Relaxed structures: Sc3Co2Ga

One point defect at a time was put into Sc3Co2Ga: Sc vacancy (13-fold site); Sc-on-Ga antisite. The perfect cell has 24 atoms. Its lattice was held, and the atoms relaxed.

Sc3Co2Ga (P4/mmm), spin-polarized, relaxed in PBEsol:
{"group": "P4/mmm", "cell": {"a": 3.123, "c": 9.717}, "sites": [["Co", "2h", 0.5, 0.5, 0.1613], ["Ga", "1d", 0.5, 0.5, 0.5], ["Sc", "1a", 0, 0, 0], ["Sc", "2g", 0, 0, 0.3127]]}

A neutral Sc vacancy (13-fold site) in Sc3Co2Ga (P4/mmm), 24-atom cell, spin-polarized, relaxed in PBEsol:
{"group": "I4mm", "cell": {"a": 6.247, "c": 19.434}, "sites": [["Co", "8c", 0.2423, 0.2423, 0.5821], ["Co", "8c", 0.2443, 0.2443, 0.9215], ["Ga", "8c", 0.2197, 0.2197, 0.2415], ["Sc", "2a", 0, 0, 0.0133], ["Sc", "2a", 0, 0, 0.352], ["Sc", "2a", 0, 0, 0.5057], ["Sc", "2a", 0, 0, 0.6631], ["Sc", "2a", 0, 0, 0.8439], ["Sc", "4b", 0, 0.5, 0.1529], ["Sc", "4b", 0, 0.5, 0.3409], ["Sc", "4b", 0, 0.5, 0.499]]}

A neutral Sc vacancy (13-fold site) in Sc3Co2Ga (P4/mmm), 24-atom cell, spin-polarized, relaxed in r2SCAN (doubtful):
{"group": "I4mm", "cell": {"a": 6.403, "c": 19.62}, "sites": [["Co", "8c", 0.2445, 0.2445, 0.5839], ["Co", "8c", 0.2452, 0.2452, 0.9191], ["Ga", "8c", 0.2172, 0.2172, 0.2424], ["Sc", "2a", 0, 0, 0.0103], ["Sc", "2a", 0, 0, 0.3506], ["Sc", "2a", 0, 0, 0.5055], ["Sc", "2a", 0, 0, 0.6641], ["Sc", "2a", 0, 0, 0.8418], ["Sc", "4b", 0, 0.5, 0.1554], ["Sc", "4b", 0, 0.5, 0.3401], ["Sc", "4b", 0, 0.5, 0.4997]]}

A neutral Sc-on-Ga antisite in Sc3Co2Ga (P4/mmm), 24-atom cell, spin-polarized, relaxed in PBEsol:
{"group": "I4/mmm", "cell": {"a": 6.247, "c": 19.434}, "sites": [["Co", "4e", 0, 0, 0.1731], ["Co", "4e", 0, 0, 0.3331], ["Co", "8g", 0, 0.5, 0.1722], ["Ga", "2a", 0, 0, 0], ["Ga", "4c", 0, 0.5, 0], ["Sc", "2b", 0, 0, 0.5], ["Sc", "8f", 0.25, 0.25, 0.25], ["Sc", "16m", 0.2457, 0.2457, 0.0974]]}

A neutral Sc-on-Ga antisite in Sc3Co2Ga (P4/mmm), 24-atom cell, spin-polarized, relaxed in r2SCAN (doubtful):
{"group": "I4/mmm", "cell": {"a": 6.403, "c": 19.62}, "sites": [["Co", "4e", 0, 0, 0.1709], ["Co", "4e", 0, 0, 0.3355], ["Co", "8g", 0, 0.5, 0.1702], ["Ga", "2a", 0, 0, 0], ["Ga", "4c", 0, 0.5, 0], ["Sc", "2b", 0, 0, 0.5], ["Sc", "8f", 0.25, 0.25, 0.25], ["Sc", "16m", 0.2457, 0.2457, 0.0967]]}
